InBC (P63/mmc)

The starting structure is that of LiBC (P6_3/mmc), with Li replaced by In.

The geometry is from r2SCAN (our DFT code, 500 eV cutoff) under symmetry constraints. Values from PBEsol (GPAW) and the machine-learned potential PET-OMAD-S follow a separate relaxation.

Computing times, on virtual CPUs of a shared Intel Xeon (Granite Rapids) server
Method | k-points | One run
r2SCAN (our DFT code) | 14×14×4 | not given
r2SCAN (GPAW) | 14×14×4 | 2.6 min on 2 CPUs
PBEsol (GPAW) | 14×14×4 | 92 s on 1 CPU
SCAN (GPAW) | 14×14×4 | 2.4 min on 2 CPUs
PET-OMAD-S | n/a | under 1 s on 1 CPU
One run is the wall time to compute the 6-atom cell from scratch, at fixed geometry with those k-points, plus any analysis of its bands, orbitals and charges, which differs between methods.

A machine-learned potential finds that this structure, once disturbed, distorts and gains at least 222 meV per atom. The density of states is a broadened average over interpolated bands, and can be 20% or more from the value at the Fermi level itself. The formation energy's elemental references include diamond-cubic C.

{"space_group": "P63/mmc (No. 194)", "abc_angstrom": [2.837, 2.837, 10.621], "angles": [90, 90, 120], "sites": [["B", "2c", 0.3333, 0.6667, 0.25], ["C", "2d", 0.6667, 0.3333, 0.25], ["In", "2a", 0, 0, 0]]}

Property | r2SCAN | PBEsol | PET-OMAD-S
Formation energy (eV/atom) | 0.382 | 0.427 | 0.421
Volume per atom (Å³) | 12.34 | 11.95 | 12.28
Density of states at E_F (states/eV per atom) | 0.23 | 0.26 | n/a

It has no band gap in r2SCAN, and the states at the Fermi level are mainly C p and In s.

At 0 K, PET-OMAD-S finds it unstable, with imaginary vibration at the zone centre (down to 116i cm⁻¹). In r2SCAN it is unstable against its elements.